Computed properties of GeHf4SnN8 (Pm)

This crystal was built from GeSi5N8 (Pm; itself made from Si3N4 by substitution) by replacing Si by Sn, then replacing 80% of the Sn by Hf in an ordered pattern.

PBE: plane-wave DFT, gave the structure
HSE06: hybrid DFT, at the PBE geometry
PET-OMat-S+D3(BJ): machine-learned potential, relaxed for itself

Computing times, on virtual CPUs of a shared Intel Xeon (Granite Rapids) server
Method | k-points | One run
PBE | 3×7×3 | 2.8 min on 1 CPU
r2SCAN | 3×7×3 | 2 min on 1 CPU
HSE06 | 2×4×2 | 4.7 min on 2 CPUs
PET-OMat-S+D3(BJ) | n/a | under 1 s on 1 CPU
One run is the wall time to compute the 14-atom cell from scratch, at fixed geometry with those k-points, plus any analysis of its bands, orbitals and charges, which differs between methods.

A machine-learned potential finds that this structure, once disturbed, distorts and gains at least 89 meV per atom.

data_GeHf4SnN8
_symmetry_space_group_name_H-M 'Pm'
_symmetry_Int_Tables_number 6
_cell_length_a 8.144
_cell_length_b 3.479
_cell_length_c 8.633
_cell_angle_alpha 90
_cell_angle_beta 116.67
_cell_angle_gamma 90
loop_
_atom_site_label
_atom_site_fract_x
_atom_site_fract_y
_atom_site_fract_z
N1 0.7102 0 0.3432
N2 0.2741 0.5 0.6573
N3 0.638 0 0.9887
N4 0.0227 0.5 0.2517
N5 0.6228 0.5 0.6507
N6 0.378 0 0.3532
N7 0.3404 0.5 0.0022
N8 0.0014 0 0.7428
Sn1 0.8791 0 0.2274
Hf1 0.3004 0.5 0.4307
Hf2 0.5407 0.5 0.8495
Hf3 0.445 0 0.1459
Hf4 0.7141 0 0.5808
Ge1 0.1332 0.5 0.776

Property | Method and value
Band gap (eV) | PBE gives 1.21, HSE06 gives 2.30
Formation energy (eV/atom) | PBE gives −0.883, PET-OMat-S+D3(BJ) gives −1.066
Volume per atom (Å³) | PBE gives 15.61, PET-OMat-S+D3(BJ) gives 15.12

In PBE the gap is nearly direct; the valence edge is mainly N p.

At 0 K, PET-OMat-S+D3(BJ) finds it unstable, with imaginary vibration at the zone centre (down to 55i cm⁻¹).